Relaxed structures: ZrTaC2

In ZrTaC2, every Zr atom was replaced by V, Nb or Mo. Each began in the structure of ZrTaC2, and the atoms and the lattice relaxed within its symmetry.

ZrTaC2 (P4/mmm), relaxed in optB86b-vdW (VASP):
{"group": "P4/mmm", "cell": {"a": 3.237, "c": 4.554}, "sites": [["C", "1b", 0, 0, 0.5], ["C", "1c", 0.5, 0.5, 0], ["Ta", "1d", 0.5, 0.5, 0.5], ["Zr", "1a", 0, 0, 0]]}

ZrTaC2 (P4/mmm), relaxed in PBE (CP2K):
{"group": "P4/mmm", "cell": {"a": 3.237, "c": 4.55}, "sites": [["C", "1b", 0, 0, 0.5], ["C", "1c", 0.5, 0.5, 0], ["Ta", "1d", 0.5, 0.5, 0.5], ["Zr", "1a", 0, 0, 0]]}

TaMoC2 (P4/mmm), unstable to distortion according to a learned potential, relaxed in optB86b-vdW (VASP):
{"group": "P4/mmm", "cell": {"a": 3.114, "c": 4.434}, "sites": [["C", "1b", 0, 0, 0.5], ["C", "1c", 0.5, 0.5, 0], ["Mo", "1a", 0, 0, 0], ["Ta", "1d", 0.5, 0.5, 0.5]]}

TaMoC2 (P4/mmm), unstable to distortion according to a learned potential, relaxed in PBE (CP2K):
{"group": "P4/mmm", "cell": {"a": 3.112, "c": 4.433}, "sites": [["C", "1b", 0, 0, 0.5], ["C", "1c", 0.5, 0.5, 0], ["Mo", "1a", 0, 0, 0], ["Ta", "1d", 0.5, 0.5, 0.5]]}

TaMoC2 (P4/mmm), held on the lattice of ZrTaC2, relaxed in PBEsol (Quantum ESPRESSO):
{"group": "P4/mmm", "cell": {"a": 3.218, "c": 4.525}, "sites": [["C", "1b", 0, 0, 0.5], ["C", "1c", 0.5, 0.5, 0], ["Mo", "1a", 0, 0, 0], ["Ta", "1d", 0.5, 0.5, 0.5]]}

TaMoC2 (P4/mmm), held on the lattice of ZrTaC2, relaxed in r2SCAN (VASP):
{"group": "P4/mmm", "cell": {"a": 3.245, "c": 4.559}, "sites": [["C", "1b", 0, 0, 0.5], ["C", "1c", 0.5, 0.5, 0], ["Mo", "1a", 0, 0, 0], ["Ta", "1d", 0.5, 0.5, 0.5]]}
